Relaxed structures: GaBi

The amount of Cd in GaBi was varied, by putting it in place of one Ga atom in cells of 32, 16 and 8 atoms. In each cell the atoms and the lattice relaxed.

Cd substituting for Ga in GaBi (P4/nmm), 6.25% Cd, relaxed in PBE:
{"group": "I-42m", "cell": {"a": 13.244, "c": 10.111}, "sites": [["Bi", "8i", 0.123, 0.123, 0.8186], ["Bi", "8i", 0.1306, 0.1306, 0.3118], ["Bi", "16j", 0.1227, 0.3729, 0.6812], ["Cd", "2b", 0, 0, 0.5], ["Ga", "2a", 0, 0, 0], ["Ga", "4c", 0, 0.5, 0], ["Ga", "8f", 0, 0.2527, 0], ["Ga", "8g", 0, 0.2451, 0.5], ["Ga", "8i", 0.2481, 0.2481, 0.9991]]}

Cd substituting for Ga in GaBi (P4/nmm), 12.5% Cd, relaxed in PBE:
{"group": "I-4m2", "cell": {"a": 9.501, "c": 9.723}, "sites": [["Bi", "8i", 0, 0.2517, 0.6885], ["Bi", "8i", 0, 0.2548, 0.2018], ["Cd", "2a", 0, 0, 0], ["Ga", "2b", 0, 0, 0.5], ["Ga", "4f", 0, 0.5, 0.0049], ["Ga", "8g", 0.2482, 0.2482, 0]]}

Cd substituting for Ga in GaBi (P4/nmm), 25% Cd, relaxed in PBE (doubtful):
{"group": "I-42m", "cell": {"a": 6.606, "c": 10.343}, "sites": [["Bi", "8i", 0.2356, 0.2356, 0.6825], ["Cd", "2a", 0, 0, 0], ["Ga", "2b", 0, 0, 0.5], ["Ga", "4c", 0, 0.5, 0]]}
